Computed properties of Y6P2Sb3As (Cm)

This crystal was built from Y3PSb2 (P-3m1) by replacing 25% of the Sb by As in an ordered pattern.

Method
r2SCAN: meta-GGA DFT, gave the structure
PBEsol: plane-wave DFT, relaxed for itself
PET-OMAD-S: machine-learned potential, relaxed for itself

Computing times, on virtual CPUs of a shared AMD EPYC server
Method | k-points | One run
r2SCAN | 7×7×7 | 3.2 min on 2 CPUs
PBEsol | 7×7×7 | 3.1 min on 1 CPU
HSE06 | 7×7×7 | 2.8 min on 16 CPUs
PET-OMAD-S | n/a | under 1 s on 1 CPU
One run is the wall time to compute the 12-atom cell from scratch, at fixed geometry with those k-points, plus any analysis of its bands, orbitals and charges, which differs between methods.

The formation energy's elemental references include orthorhombic P. The density of states is a broadened average over interpolated bands, and can be 20% or more from the value at the Fermi level itself.

Structure
The crystal is monoclinic (Cm). Its primitive cell in extended XYZ format, in Å:
12
Lattice="2.0999 -3.6371 0 -6.3152 -3.6461 0.0036 2.1122 3.6442 -10.4048" pbc="T T T"
P -2.116 -3.646 -5.145
P 0.013 0.007 -5.19
Y -6.253 -3.61 -0.115
Y -2.171 -3.678 -0.047
Y 2.135 -1.192 -6.751
Y -2.134 -1.232 -6.704
Y -4.266 -2.463 -3.561
Y 0.062 -2.389 -3.616
As -4.21 -4.856 -1.82
Sb -2.105 -1.216 -1.819
Sb 2.115 1.221 -8.656
Sb -0.007 -2.429 -8.575

Properties
Method | Formation energy (eV/atom) | Volume per atom (Å³) | Bulk modulus (GPa) | Density of states within 0.4 eV of E_F (states/eV per atom)
r2SCAN | −1.606 | 26.55 | n/a | 0.14
PBEsol | −1.399 | 25.42 | n/a | 0.20
PET-OMAD-S | −1.407 | 25.41 | 73 | n/a

It has no band gap in r2SCAN, and the states at the Fermi level are mainly Y d and Sb p. It has none in HSE06 either.

Stability
At 0 K, PET-OMAD-S finds no imaginary vibration in a supercell of 24 atoms. Its r2SCAN energy of mixing from Y3PSb2 and Y3PAs2 in the P-3m1 structure is +11 meV/atom.